Computed properties of CuScSe2 (P4/mmm)

This crystal was derived from MgScSe2 (P4/mmm) by replacing Mg by Cu.

How was it computed?
PBEsol: plane-wave DFT (our DFT code), gave the structure
PET-OMat-S: machine-learned potential, relaxed for itself

Computing times, on virtual CPUs of a shared AMD EPYC server
Method | k-points | One run
PBEsol (our DFT code) | 10×10×7 | 19 s on 1 CPU
r2SCAN (our DFT code) | 10×10×7 | 19 s on 1 CPU
MS1 (VASP) | 10×10×7 | not given
HSE06 (our DFT code) | 8×8×6 | 81 s on 2 CPUs
HISS (our DFT code) | 8×8×6 | 75 s on 2 CPUs
RPA@r2SCAN (VASP) | n/a | not given
PET-OMat-S | n/a | under 1 s on 1 CPU
One run is the wall time to compute the 4-atom cell from scratch, at fixed geometry with those k-points, plus any analysis of its bands, orbitals and charges, which differs between methods. The RPA's time for a cell covers about twenty starts of its program, on the primitive cell and several k-meshes, which count as one run.

A machine-learned potential finds that this structure, once disturbed, distorts and gains at least 52 meV per atom. The plasma energy is the unscreened one, from the bands' slopes on the Fermi surface, which was sampled on a fine grid of its own, and not on the k-mesh. It is not the plasmon's energy, which is shifted by transitions between bands. Among metals that have been measured, Drude fits to optical data mostly come within 10% of such values for simple and noble metals. They are up to about 40% lower for transition metals and their compounds, and lower still for strongly correlated ones. The mean over directions is a root mean square. The product ρλ of resistivity and mean free path follows from the Fermi surface alone, which was sampled on a fine grid of its own, and not on the k-mesh. It assumes one mean free path λ for all electrons, and gives neither ρ nor λ by itself. The smaller it is, the less resistivity a thin film's or wire's surfaces add. As a guide to real films it is rough: among metals that have been measured, fits to resistivity against thickness match it for some, and are larger for most, at times tenfold. The mean over directions is a harmonic one.

What does the calculation predict?
Property | Method and value
Formation energy (eV/atom) | PBEsol gives −0.953, PET-OMat-S gives −0.935
Volume per atom (Å³) | PBEsol gives 18.69, PET-OMat-S gives 19.60
Drude plasma energy (mean over directions), in eV | PBEsol gives 3.63
Resistivity times mean free path, ρλ (mean over directions), in 10⁻¹⁶ Ω m² | PBEsol gives 20.4

It has no band gap in PBEsol, and the states at the Fermi level are mainly Se p, Sc d and Cu d. It has none in HSE06 or HISS either.

What is known of its stability?
At 0 K, PBEsol finds it unstable, with imaginary vibration at the zone centre (down to 89i cm⁻¹). The RPA's numerical error is about 5 meV per atom in a crystal with a clear gap and 15 in one without, or at times three times that, so it doesn't resolve smaller differences. In RPA@r2SCAN (VASP), at the PBEsol geometry and so with some strain energy, this crystal's formation energy from the elements is −1.100 eV/atom.

Where are the atoms?
The crystal is tetragonal (P4/mmm). Its primitive cell in JSON:
{"lattice_angstrom": [[3.7578, 0.0, 0.0], [0.0, 3.7578, 0.0], [0.0, 0.0, 5.2941]], "species": ["Cu", "Sc", "Se", "Se"], "fractional": [[0.0, 0.0, 0.0], [0.5, 0.5, 0.5], [0.0, 0.0, 0.5], [0.5, 0.5, 0.0]]}